Crystal record: BaSrLa2Co4O10 (I4/mmm)

BaSrLa2Co4O10 was derived from BaYCo2O5 (Pmma) by replacing Y by La, then replacing 50% of the Ba by Sr in an ordered pattern. Under r2SCAN, the cell relaxed in another spin state than its last run found. The relaxed state has a net moment of 11.7 μB per cell, against 12.6, and lies 0.342 eV per cell lower. The last r2SCAN run on this cell left a force of 0.45 eV/Å and a stress of 0.9 GPa, so it isn't at rest in the electronic state that this run found.

The geometry is from r2SCAN (our DFT code, 500 eV cutoff) under symmetry constraints. Single-point runs followed with the hybrid HSE06 (our DFT code).

Computing times, on virtual CPUs of a shared Intel Xeon server
Method | k-points | One run
r2SCAN (our DFT code) | 6×6×6 | 4.2 min on 2 CPUs
r2SCAN (VASP) | 6×6×6 | not given
r2SCAN+rVV10 (our DFT code) | 6×6×6 | 96 s on 2 CPUs
HSE06 (our DFT code) | 6×6×6 | 4.7 min on 16 CPUs
HSE03 (our DFT code) | 6×6×6 | 4.3 min on 16 CPUs
PBEsol+DMFT (w2dynamics) | 6×6×6 | not given
One run is the wall time to compute the 18-atom cell from scratch, at fixed geometry with those k-points, plus any analysis of its bands, orbitals and charges, which differs between methods. DMFT's k-points and times are for primitive cells, which can have fewer atoms, and one run covers its bands and all the iterations of its loop.

r2SCAN tends to overstate a metal's moments. HSE06 tends to make a metal's bands too wide and its moments too large, so a GGA is often nearer to measurement. The density of states is a broadened average over interpolated bands, and can be 20% or more from the value at the Fermi level itself. Bulk BaSrLa2Co4O10 was computed with parallel spins. At its relaxed geometry under PBEsol, the lower of two antiparallel starts ends within 15 meV per magnetic atom, so the true order is left open. That test may not hold for r2SCAN, which finds much larger moments. A review of the runs doubts the formation energy, spin moment per atom and density of states from r2SCAN (our DFT code), r2SCAN+rVV10 (our DFT code), HSE06 (our DFT code) and HSE03 (our DFT code), as the run may have ended in a false, metastable or unconverged electronic or spin state.

The crystal is tetragonal (I4/mmm). Its primitive cell in extended XYZ format, in Å:
18
Lattice="-3.9158 3.9158 0 -3.9158 -3.9158 0 3.9158 0 7.68" pbc="T T T"
O -5.89 0 2.274
O -1.941 0 2.274
O 1.975 0 5.406
O -1.975 0 5.406
O -1.958 -1.958 0
O -1.958 1.958 0
O -3.916 -1.975 2.274
O -3.916 1.975 2.274
O 0 1.975 5.406
O 0 -1.975 5.406
Co -1.958 -1.958 1.96
Co -1.958 1.958 1.96
Co -1.958 -1.958 5.72
Co -1.958 1.958 5.72
La 0 0 3.872
La -3.916 0 3.808
Sr 0 0 0
Ba -3.916 0 0

Property | r2SCAN | HSE06
Formation energy (eV/atom) | −2.267 | n/a
Spin moment per atom (μB) | 0.70 | 0.56
Volume per atom (Å³) | 13.08 | n/a
Density of states within 0.4 eV of E_F (states/eV per atom) | 0.46 | 0.10

It has no band gap in r2SCAN, and the states at the Fermi level are mainly Co d. It has none in HSE06 or HSE03 either. In VASP, r2SCAN gives a density of states within 0.4 eV of E_F of 0.66 states/eV per atom. BEEF-vdW in the program VASP disagrees on the density of states within 0.4 eV of E_F, giving 0.80 states/eV per atom. PBEsol in our DFT code disagrees on the density of states within 0.4 eV of E_F, giving 0.76 states/eV per atom. Dynamical mean-field theory (PBEsol+DMFT in w2dynamics; U = 8.1 eV and J = 0.88 eV on Co d; a static U of 8 eV on O p; no 4f states) describes the paramagnet at 600 K. Such results depend on U and J, and some true Mott insulators stay metals. The paramagnet is a bad metal, in which d electrons of Co scatter too strongly to form quasiparticles, so it has no mass enhancement. It has unscreened d moments of up to 3.0 μB.

At 0 K, the machine-learned potential SevenNet-l3i5 finds it unstable, with imaginary vibration at the zone centre (down to 63i cm⁻¹). Its r2SCAN energy of mixing from BaLaCo2O5 and SrLaCo2O5 in the P4/mmm structure is +4 meV/atom.